Relaxed structures: Ge7Si3

One point defect at a time was put into Ge7Si3: Si vacancy (site 3 of 3); Ge vacancy (site 4 of 7). The perfect cell has 30 atoms. Its lattice was held, and the atoms relaxed.

Ge7Si3 (R3m), relaxed in PBE (GPAW):
{"group": "R3m", "cell": {"a": 4.011, "c": 49.115}, "sites": [["Ge", "3a", 0, 0, 0.0493], ["Ge", "3a", 0, 0, 0.2004], ["Ge", "3a", 0, 0, 0.4001], ["Ge", "3a", 0, 0, 0.4507], ["Ge", "3a", 0, 0, 0.5995], ["Ge", "3a", 0, 0, 0.8015], ["Ge", "3a", 0, 0, 0.9985], ["Si", "3a", 0, 0, 0.25], ["Si", "3a", 0, 0, 0.6491], ["Si", "3a", 0, 0, 0.8509]]}

A neutral Si vacancy (site 3 of 3) in Ge7Si3 (R3m), 30-atom cell, relaxed in PBE (GPAW):
29
Lattice="6.0168 -3.4738 0 6.0168 3.4738 0 -2.0056 1.1579 16.3717" pbc="T T T"
Ge 8.038 -0.009 2.442
Ge 0 0.017 2.453
Ge 3.997 -0.008 2.453
Ge 6.019 -1.122 3.35
Ge 4.039 2.3 3.351
Ge 7.993 2.296 3.35
Ge 6.019 -1.073 5.876
Ge 4.086 2.273 5.878
Ge 7.95 2.272 5.876
Ge 4.013 -2.316 6.64
Ge 2.006 1.157 6.64
Ge 6.02 1.156 7.118
Si 4.012 -2.313 9.056
Si 2.004 1.156 9.056
Ge 4.15 0.087 9.691
Ge 7.879 0.083 9.683
Ge 6.011 3.31 9.691
Si 4.035 0.016 12.162
Si 7.998 0.014 12.157
Si 6.015 3.445 12.162
Ge 2.008 -1.156 12.996
Ge 6.017 -1.161 12.996
Ge 4.006 2.319 13.008
Si 2.014 -1.154 15.462
Si 6.018 -1.167 15.462
Si 4.004 2.32 15.482
Ge 4.012 -2.308 16.296
Ge 1.999 1.154 16.296
Ge 6.025 1.153 16.276

A neutral Ge vacancy (site 4 of 7) in Ge7Si3 (R3m), 30-atom cell, relaxed in PBE (GPAW):
29
Lattice="6.0168 -3.4738 0 6.0168 3.4738 0 -2.0056 1.1579 16.3717" pbc="T T T"
Ge 4.021 -0.001 2.479
Ge 8.032 -0.006 2.474
Ge 6.022 3.466 2.479
Ge 6.025 -1.137 3.405
Ge 4.044 2.297 3.426
Ge 8.009 2.299 3.405
Ge 6.031 -0.803 5.944
Ge 7.722 2.126 5.944
Ge 4.343 2.124 5.983
Ge 4.021 -2.314 6.542
Ge 2.009 1.148 6.542
Si 5.995 1.171 8.822
Si 4.001 -2.307 8.976
Si 1.993 1.163 8.976
Ge 4.015 0.018 9.745
Ge 7.99 0.018 9.733
Ge 6.003 3.462 9.745
Si 4.026 0.016 12.212
Si 7.998 0.014 12.206
Si 6.011 3.453 12.212
Ge 2.01 -1.151 13.027
Ge 6.013 -1.165 13.027
Ge 3.997 2.324 13.038
Si 2.012 -1.155 15.487
Si 6.018 -1.165 15.487
Si 4.007 2.318 15.51
Ge 4.011 -2.307 16.325
Ge 1.998 1.154 16.325
Ge 6.028 1.151 16.312
